Relaxed structures: Zn6S2SeTe3

One point defect at a time was put into Zn6S2SeTe3: Te vacancy (site 3 of 3); S interstitial. The perfect cell has 36 atoms. Its lattice was held, and the atoms relaxed.

Zn6S2SeTe3 (Cm), relaxed in HSE06:
{"group": "Cm", "cell": {"a": 15.293, "b": 4.127, "c": 9.825, "beta": 105.8}, "sites": [["S", "2a", 0.0977, 0, 0.5832], ["S", "2a", 0.2628, 0.5, 0.896], ["Se", "2a", 0.4852, 0, 0.838], ["Te", "2a", 0.1554, 0, 0.1749], ["Te", "2a", 0.3169, 0.5, 0.5208], ["Te", "2a", 0.4331, 0, 0.2354], ["Zn", "2a", 0.0536, 0.5, 0.092], ["Zn", "2a", 0.1156, 0.5, 0.7219], ["Zn", "2a", 0.2093, 0, 0.4558], ["Zn", "2a", 0.2775, 0, 0.0325], ["Zn", "2a", 0.3878, 0.5, 0.793], ["Zn", "2a", 0.4552, 0.5, 0.4065]]}

Zn6S2SeTe3 (Cm), relaxed in PBEsol:
{"group": "Cm", "cell": {"a": 15.108, "b": 4.074, "c": 9.697, "beta": 105.88}, "sites": [["S", "2a", 0.0977, 0, 0.584], ["S", "2a", 0.2629, 0.5, 0.8964], ["Se", "2a", 0.485, 0, 0.8368], ["Te", "2a", 0.1556, 0, 0.1749], ["Te", "2a", 0.3167, 0.5, 0.5203], ["Te", "2a", 0.4335, 0, 0.2356], ["Zn", "2a", 0.0535, 0.5, 0.0912], ["Zn", "2a", 0.1158, 0.5, 0.722], ["Zn", "2a", 0.2085, 0, 0.4557], ["Zn", "2a", 0.2778, 0, 0.0323], ["Zn", "2a", 0.3876, 0.5, 0.7934], ["Zn", "2a", 0.4553, 0.5, 0.4073]]}

A neutral Te vacancy (site 3 of 3) in Zn6S2SeTe3 (Cm), 36-atom cell, relaxed in HSE06:
35
Lattice="-2.6576 0 9.4587 -7.6466 -6.1905 0.0141 7.6466 -6.1905 -0.0141" pbc="T T T"
Zn 4.091 -8.224 0.266
Zn -3.501 -6.19 0.333
Zn 4.091 -4.157 0.266
Zn 0.525 -6.19 0.836
Zn 0.589 -10.267 0.877
Zn 0.589 -2.114 0.877
Te 1.912 -8.2 1.681
Te -5.764 -6.19 1.673
Te 1.912 -4.181 1.681
Te -1.677 -10.263 2.214
Te -1.677 -2.118 2.214
Te -1.688 -6.19 2.277
Zn 6.463 -6.19 3.558
Zn -1.83 -8.24 3.943
Zn -1.83 -4.141 3.943
Zn 2.087 -7.464 4.416
Zn -5.499 -6.19 4.355
Zn 2.087 -4.917 4.416
Te -4.293 -8.517 4.873
Te -4.293 -3.864 4.873
S -0.073 -8.217 5.53
S -7.623 -6.19 5.548
S -0.073 -4.164 5.53
Zn -0.121 -10.264 6.798
Zn -0.284 -6.19 6.786
Zn -0.121 -2.117 6.798
Zn -3.892 -8.258 7.42
Zn -3.892 -4.123 7.42
Zn 3.878 -6.19 7.757
Se -2.467 -10.32 7.893
Se -2.562 -6.19 7.898
Se -2.467 -2.061 7.893
S 1.642 -6.19 8.4
S -6.036 -8.258 8.491
S -6.036 -4.123 8.491

A neutral Te vacancy (site 3 of 3) in Zn6S2SeTe3 (Cm), 36-atom cell, relaxed in PBEsol:
35
Lattice="-2.6311 0 9.3334 -7.5539 -6.1105 0.0185 7.5539 -6.1105 -0.0185" pbc="T T T"
Zn 4.037 -8.113 0.26
Zn -3.459 -6.11 0.332
Zn 4.037 -4.108 0.26
Zn 0.517 -6.11 0.824
Zn 0.571 -10.134 0.854
Zn 0.571 -2.086 0.854
Te 1.887 -8.094 1.68
Te -5.7 -6.11 1.651
Te 1.887 -4.127 1.68
Te -1.662 -10.123 2.187
Te -1.662 -2.098 2.187
Te -1.666 -6.11 2.253
Zn 6.395 -6.11 3.511
Zn -1.807 -8.132 3.902
Zn -1.807 -4.089 3.902
Zn -5.454 -6.11 4.297
Zn 2.081 -7.364 4.377
Zn 2.081 -4.857 4.377
Te -4.252 -8.416 4.801
Te -4.252 -3.804 4.801
S -0.055 -8.108 5.452
S -7.531 -6.11 5.498
S -0.055 -4.113 5.452
Zn -0.122 -10.128 6.711
Zn -0.278 -6.11 6.703
Zn -0.122 -2.093 6.711
Zn -3.855 -8.151 7.324
Zn -3.855 -4.07 7.324
Zn 3.804 -6.11 7.577
Se -2.442 -10.182 7.771
Se -2.534 -6.11 7.786
Se -2.442 -2.039 7.771
S 1.606 -6.11 8.282
S -5.967 -8.153 8.389
S -5.967 -4.068 8.389

A neutral Te vacancy (site 3 of 3) in Zn6S2SeTe3 (Cm), 36-atom cell, relaxed in r2SCAN:
35
Lattice="-2.6507 0 9.4015 -7.609 -6.157 0.019 7.609 -6.157 -0.019" pbc="T T T"
Zn 4.071 -8.177 0.259
Zn -3.482 -6.157 0.332
Zn 4.071 -4.137 0.259
Zn 0.518 -6.157 0.827
Zn 0.58 -10.215 0.87
Zn 0.58 -2.098 0.87
Te 1.899 -8.155 1.666
Te -5.733 -6.157 1.661
Te 1.899 -4.159 1.666
Te -1.671 -10.21 2.207
Te -1.671 -2.104 2.207
Te -1.678 -6.157 2.266
Zn 6.419 -6.157 3.549
Zn -1.825 -8.194 3.924
Zn -1.825 -4.119 3.924
Zn -5.485 -6.157 4.33
Zn 2.081 -7.411 4.389
Zn 2.081 -4.902 4.389
Te -4.278 -8.473 4.845
Te -4.278 -3.841 4.845
S -0.068 -8.17 5.494
S -7.591 -6.157 5.53
S -0.068 -4.144 5.494
Zn -0.286 -6.157 6.746
Zn -0.124 -10.204 6.76
Zn -0.124 -2.11 6.76
Zn -3.878 -8.214 7.378
Zn -3.878 -4.1 7.378
Zn 3.851 -6.157 7.687
Se -2.459 -10.264 7.84
Se -2.554 -6.157 7.845
Se -2.459 -2.05 7.84
S 1.63 -6.157 8.34
S -6.007 -8.214 8.444
S -6.007 -4.099 8.444

A neutral S interstitial in Zn6S2SeTe3 (Cm), 36-atom cell, relaxed in HSE06:
37
Lattice="-2.6576 0 9.4587 -7.6466 -6.1905 0.0141 7.6466 -6.1905 -0.0141" pbc="T T T"
Zn 3.99 -8.646 0.342
Zn -3.514 -6.252 0.327
Zn 4.166 -3.809 0.438
Zn 0.584 -6.189 0.844
Zn 0.581 -10.269 0.933
Zn 0.526 -2.058 0.877
Te -5.768 -6.189 1.668
Te 1.897 -4.113 1.654
Te 1.881 -8.213 1.764
Te -1.656 -6.167 2.212
Te -1.729 -2.074 2.169
Te -1.629 -10.261 2.303
Zn -1.814 -8.213 3.829
Zn 5.798 -6.202 3.789
Zn -1.786 -4.089 3.819
Zn -5.697 -6.178 4.313
Zn 1.981 -4.142 4.311
Zn 1.978 -8.214 4.397
Te -4.224 -8.24 4.917
Te -4.206 -4.117 4.922
Te 3.463 -6.16 5.017
S -0.123 -8.299 5.428
S -7.751 -6.22 5.479
S -0.084 -4.148 5.492
Zn -0.097 -10.335 6.748
Zn -0.412 -6.227 6.668
Zn -0.169 -2.079 6.798
Zn -3.832 -8.214 7.476
Zn 4.224 -5.994 7.503
Zn -3.853 -4.073 7.486
Se -2.542 -6.139 7.926
Se -2.408 -2.056 7.92
Se -2.25 -10.097 7.966
S 1.3 -7.104 8.004
S -6.015 -8.191 8.436
S -6.017 -4.331 8.433
S 2.472 -5.747 9.007

A neutral S interstitial in Zn6S2SeTe3 (Cm), 36-atom cell, relaxed in PBEsol:
37
Lattice="-2.6311 0 9.3334 -7.5539 -6.1105 0.0185 7.5539 -6.1105 -0.0185" pbc="T T T"
Zn 3.933 -8.55 0.306
Zn -3.472 -6.189 0.328
Zn 4.115 -3.758 0.414
Zn 0.574 -6.099 0.818
Zn 0.588 -10.115 0.923
Zn 0.512 -2.029 0.867
Te -5.7 -6.104 1.646
Te 1.876 -4.054 1.631
Te 1.875 -8.079 1.742
Te -1.721 -2.053 2.134
Te -1.631 -6.087 2.181
Te -1.603 -10.136 2.267
Zn 5.71 -6.129 3.739
Zn -1.798 -8.105 3.78
Zn -1.766 -4.036 3.776
Zn 1.955 -8.095 4.343
Zn -5.643 -6.096 4.256
Zn 1.944 -4.092 4.251
Te -4.178 -8.132 4.844
Te -4.161 -4.064 4.851
Te 3.418 -6.07 4.98
S -0.12 -8.199 5.357
S -7.67 -6.146 5.405
S -0.088 -4.096 5.424
Zn -0.093 -10.212 6.646
Zn -0.405 -6.147 6.587
Zn -0.176 -2.054 6.699
Zn -3.794 -8.102 7.376
Zn -3.818 -4.005 7.389
Zn 4.159 -5.893 7.452
S 1.319 -7.046 7.838
Se -2.519 -6.05 7.807
Se -2.389 -2.021 7.811
Se -2.215 -9.943 7.86
S -5.95 -8.09 8.312
S -5.95 -4.301 8.313
S 2.442 -5.711 8.976

A neutral S interstitial in Zn6S2SeTe3 (Cm), 36-atom cell, relaxed in r2SCAN:
37
Lattice="-2.6507 0 9.4015 -7.609 -6.157 0.019 7.609 -6.157 -0.019" pbc="T T T"
Zn 3.976 -8.608 0.33
Zn -3.498 -6.224 0.331
Zn 4.152 -3.789 0.431
Zn 0.581 -6.156 0.835
Zn 0.579 -10.206 0.927
Zn 0.524 -2.048 0.871
Te 1.892 -4.091 1.635
Te 1.881 -8.163 1.748
Te -5.743 -6.152 1.656
Te -1.645 -6.131 2.2
Te -1.717 -2.066 2.159
Te -1.615 -10.201 2.296
Zn -1.821 -8.162 3.81
Zn 5.761 -6.169 3.764
Zn -1.783 -4.066 3.806
Zn -5.679 -6.142 4.289
Zn 1.962 -4.121 4.279
Zn 1.962 -8.166 4.365
Te -4.214 -8.194 4.89
Te -4.193 -4.093 4.895
Te 3.441 -6.124 4.987
S -0.13 -8.259 5.387
S -7.72 -6.189 5.451
S -0.086 -4.129 5.464
Zn -0.414 -6.199 6.626
Zn -0.099 -10.281 6.703
Zn -0.173 -2.069 6.758
Zn -3.82 -8.166 7.436
Zn -3.84 -4.049 7.447
Zn 4.2 -5.953 7.461
Se -2.238 -10.034 7.916
S 1.291 -7.078 7.94
Se -2.533 -6.104 7.876
Se -2.403 -2.042 7.87
S -5.99 -8.148 8.387
S -5.99 -4.319 8.382
S 2.456 -5.715 8.957
